Relaxed structures: Li2SiO3

One point defect at a time was put into Li2SiO3: O vacancy (4-fold site); Li-on-Si antisite. The perfect cell has 36 atoms. Its lattice was held, and the atoms relaxed.

A neutral O vacancy (4-fold site) in Li2SiO3 (Cmc21), 36-atom cell, relaxed in r2SCAN (VASP):
35
Lattice="0 -5.3595 -4.6435 -4.6784 2.6797 -4.6435 4.6784 2.6797 -4.6435" pbc="T T T"
O 0.005 0.63 -13.286
Si 0 0.903 -11.617
O -0.018 -0.635 -10.968
Si -0.157 -1.038 -9.269
Li 3.003 -0.855 -9.297
Li -3.096 -0.805 -9.273
Li -1.606 1.82 -9.329
Li 1.577 1.819 -9.27
Si 0.002 4.443 -9.308
O 1.311 -1.677 -8.934
O -0.034 0.609 -8.645
Li 1.633 -1.842 -7.03
Li 3.065 0.841 -7.03
Si 0.014 0.928 -7.008
Li -1.604 3.525 -7.012
Li 1.601 3.561 -6.968
Li -3.038 0.843 -6.945
Li -1.597 -1.813 -6.695
O -1.348 -3.675 -6.611
O -3.311 -1.025 -6.606
O 3.323 -1.006 -6.618
O -1.335 1.664 -6.555
O 1.383 1.673 -6.649
O 1.377 -3.7 -6.547
O 0.05 -0.608 -6.302
Si 0.031 -0.904 -4.653
Li 1.639 1.848 -4.72
Li -1.583 1.796 -4.64
O -1.349 -1.651 -4.338
O -3.304 1.036 -4.288
O 3.324 1.014 -4.281
O 1.375 -1.65 -4.232
O 0.023 0.637 -3.98
Si 0.017 0.935 -2.326
O -0.008 -0.616 -1.675

A neutral O vacancy (4-fold site) in Li2SiO3 (Cmc21), 36-atom cell, relaxed in PBEsol (Quantum ESPRESSO):
35
Lattice="0 -5.3804 -4.6684 -4.6895 2.6902 -4.6684 4.6895 2.6902 -4.6684" pbc="T T T"
O 0.012 0.637 -13.355
Si 0.004 0.907 -11.674
O -0.016 -0.64 -11.023
Li -1.608 1.839 -9.387
Si 0.006 4.461 -9.35
Si -0.156 -1.039 -9.311
Li 3.018 -0.856 -9.341
Li -3.097 -0.808 -9.341
Li 1.59 1.828 -9.331
O 1.317 -1.679 -8.976
O -0.034 0.618 -8.689
Li 1.634 -1.848 -7.066
Li 3.069 0.844 -7.059
Li -1.608 3.538 -7.053
Li -3.044 0.851 -7.004
Si 0.009 0.931 -7.041
Li 1.604 3.563 -7.002
Li -1.602 -1.821 -6.766
O 3.33 -1.01 -6.653
O 1.384 1.675 -6.672
O -1.355 -3.691 -6.638
O 1.384 -3.716 -6.585
O -3.313 -1.025 -6.641
O -1.345 1.675 -6.59
O 0.036 -0.616 -6.336
Si 0.026 -0.91 -4.674
Li -1.591 1.79 -4.679
Li 1.637 1.862 -4.74
O -1.356 -1.66 -4.347
O 1.382 -1.657 -4.264
O -3.308 1.035 -4.302
O 3.329 1.022 -4.303
O 0.019 0.641 -3.998
Si 0.015 0.936 -2.333
O -0.004 -0.624 -1.68

A neutral Li-on-Si antisite in Li2SiO3 (Cmc21), 36-atom cell, spin-polarized, relaxed in r2SCAN (VASP):
36
Lattice="0 -5.3595 -4.6435 -4.6784 2.6797 -4.6435 4.6784 2.6797 -4.6435" pbc="T T T"
O 0 0.598 -13.239
Si 0 0.908 -11.585
O 0 -0.659 -10.989
Si 0 4.467 -9.352
Li -3.068 -1.068 -9.265
Li 3.068 -1.068 -9.265
Si 0 -0.933 -9.321
Li -1.608 1.807 -9.198
Li 1.608 1.807 -9.198
O -1.359 -1.674 -8.947
O 1.359 -1.674 -8.947
O 0 0.656 -8.761
Si 0 0.867 -7.069
Li -1.532 -1.786 -6.988
Li 1.532 -1.786 -6.988
Li -1.642 3.581 -7.014
Li 1.642 3.581 -7.014
O -1.361 1.685 -6.748
O 1.361 1.685 -6.748
Li -3.033 0.84 -6.585
Li 3.033 0.84 -6.585
O -1.371 -3.632 -6.479
O 1.371 -3.632 -6.479
O -3.309 -1.037 -6.548
O 3.309 -1.037 -6.548
O 0 -0.654 -6.53
Li 0 -0.634 -4.715
Li -1.509 1.846 -4.714
Li 1.509 1.846 -4.714
O -3.299 1.032 -4.396
O 3.299 1.032 -4.396
O -1.211 -1.953 -4.231
O 1.211 -1.953 -4.231
O 0 0.957 -3.96
Si 0 1.051 -2.359
O 0 -0.546 -1.705

A neutral Li-on-Si antisite in Li2SiO3 (Cmc21), 36-atom cell, spin-polarized, relaxed in PBEsol (Quantum ESPRESSO):
36
Lattice="0 -5.3804 -4.6684 -4.6895 2.6902 -4.6684 4.6895 2.6902 -4.6684" pbc="T T T"
O 0 0.606 -13.306
Si 0 0.902 -11.643
O 0 -0.667 -11.031
Si 0 4.47 -9.371
Li -3.074 -1.019 -9.274
Li 3.074 -1.019 -9.274
Si 0 -0.935 -9.349
Li -1.629 1.834 -9.306
Li 1.629 1.834 -9.306
O -1.364 -1.689 -8.982
O 1.364 -1.689 -8.982
O 0 0.671 -8.805
Si 0 0.875 -7.108
Li -1.539 -1.791 -7
Li 1.539 -1.791 -7
Li -1.635 3.573 -7.036
Li 1.635 3.573 -7.036
Li -3.082 0.846 -6.811
Li 3.082 0.846 -6.811
O -1.365 1.683 -6.752
O 1.365 1.683 -6.752
O -3.317 -1.039 -6.593
O 3.317 -1.039 -6.593
O 0 -0.665 -6.587
O -1.375 -3.652 -6.505
O 1.375 -3.652 -6.505
Li 0 -0.685 -4.744
Li -1.534 1.833 -4.726
Li 1.534 1.833 -4.726
O -3.308 1.03 -4.364
O 3.308 1.03 -4.364
O -1.311 -1.899 -4.267
O 1.311 -1.899 -4.267
O 0 0.927 -3.954
Si 0 1.028 -2.344
O 0 -0.566 -1.688
